Relaxed structures: Na4AuCuP2

Biaxial strain was applied to Na4AuCuP2 in the (100) plane. Positive strain is tensile. Indices refer to the conventional cell of the ordered crystal (C2/m). The atoms and the rest of the lattice relaxed, so that the only stress is the imposed one.

Na4AuCuP2 (C2/m), -1.5% biaxial strain in the (100) plane, relaxed in PBE (VASP):
{"group": "C2/m", "cell": {"a": 7.005, "b": 8.6, "c": 5.424, "beta": 91.05}, "sites": [["Au", "2b", 0, 0.5, 0], ["Cu", "2d", 0, 0.5, 0.5], ["Na", "8j", 0.1431, 0.1761, 0.7506], ["P", "4i", 0.2287, 0, 0.2687]]}

Na4AuCuP2 (C2/m), +1.5% biaxial strain in the (100) plane, relaxed in PBE (VASP):
{"group": "C2/m", "cell": {"a": 6.871, "b": 8.862, "c": 5.589, "beta": 90.85}, "sites": [["Au", "2b", 0, 0.5, 0], ["Cu", "2d", 0, 0.5, 0.5], ["Na", "8j", 0.145, 0.1766, 0.749], ["P", "4i", 0.2291, 0, 0.2694]]}

Na4AuCuP2 (C2/m), +3% biaxial strain in the (100) plane, relaxed in PBE (VASP):
{"group": "C2/m", "cell": {"a": 6.805, "b": 8.993, "c": 5.672, "beta": 90.75}, "sites": [["Au", "2b", 0, 0.5, 0], ["Cu", "2d", 0, 0.5, 0.5], ["Na", "8j", 0.146, 0.1765, 0.7482], ["P", "4i", 0.2294, 0, 0.2697]]}

Na4AuCuP2 (C2/m), +3% biaxial strain in the (100) plane, other dimensions held, relaxed in PBE (VASP):
{"group": "C2/m", "cell": {"a": 6.937, "b": 8.993, "c": 5.672, "beta": 90.98}, "sites": [["Au", "2b", 0, 0.5, 0], ["Cu", "2d", 0, 0.5, 0.5], ["Na", "8j", 0.1449, 0.1765, 0.7486], ["P", "4i", 0.233, 0, 0.2685]]}
